Relaxed structures: ZrTi3Si8

In ZrTi3Si8, one Ti atom in 6 (site 2 of 2) was replaced by Nb or Hf. All runs used one cell of 24 atoms, in which the atoms and the lattice relaxed.

Nb substituting for Ti (site 2 of 2) in ZrTi3Si8 (Cm), 1 in 6, relaxed in PBEsol (GPAW):
24
Lattice="7.1313 -0.0009 -0.0004 0.0004 0.0011 -7.1961 -1.7839 6.8686 3.5971" pbc="T T T"
Si 1.773 0.761 -6.293
Si 5.357 0.759 -6.3
Ti -0.001 1.442 -4.497
Zr 3.568 1.425 -4.503
Si 1.762 3.466 -4.513
Si 5.366 3.488 -4.503
Si 5.343 0.744 -2.695
Si 1.786 0.753 -2.701
Si -0.015 3.452 -2.72
Si 3.581 3.454 -2.679
Nb 1.781 5.442 -2.695
Ti 5.349 5.455 -2.704
Zr -0.003 1.422 -0.901
Ti 3.568 1.447 -0.894
Si 1.803 3.465 -0.886
Si 5.33 3.489 -0.896
Si -0.035 6.017 -0.889
Si 3.601 6.03 -0.891
Si -0.001 3.48 0.916
Si 3.567 3.482 0.881
Ti 1.782 5.458 0.895
Ti 5.349 5.456 0.903
Si 0.002 6.031 2.686
Si 3.564 6.009 2.687

Hf substituting for Ti (site 2 of 2) in ZrTi3Si8 (Cm), 1 in 6, relaxed in PBEsol (GPAW):
24
Lattice="7.1713 -0.0001 0.0013 -0.0014 0.0004 -7.1995 -1.7923 6.9153 3.5991" pbc="T T T"
Si 1.768 0.76 -6.294
Si 5.399 0.761 -6.3
Zr 3.587 1.426 -4.504
Ti -0.004 1.453 -4.499
Si 1.77 3.471 -4.522
Si 5.395 3.498 -4.503
Si 1.79 0.776 -2.703
Si 5.378 0.765 -2.695
Si -0.025 3.475 -2.724
Si 3.607 3.464 -2.676
Hf 1.793 5.505 -2.696
Ti 5.377 5.483 -2.704
Zr -0.004 1.436 -0.902
Ti 3.591 1.448 -0.894
Si 1.818 3.47 -0.876
Si 5.36 3.502 -0.895
Si -0.057 6.076 -0.873
Si 3.644 6.087 -0.875
Si -0.003 3.506 0.916
Si 3.589 3.499 0.884
Ti 1.792 5.488 0.897
Ti 5.379 5.484 0.905
Si -0.021 6.088 2.671
Si 3.61 6.066 2.674
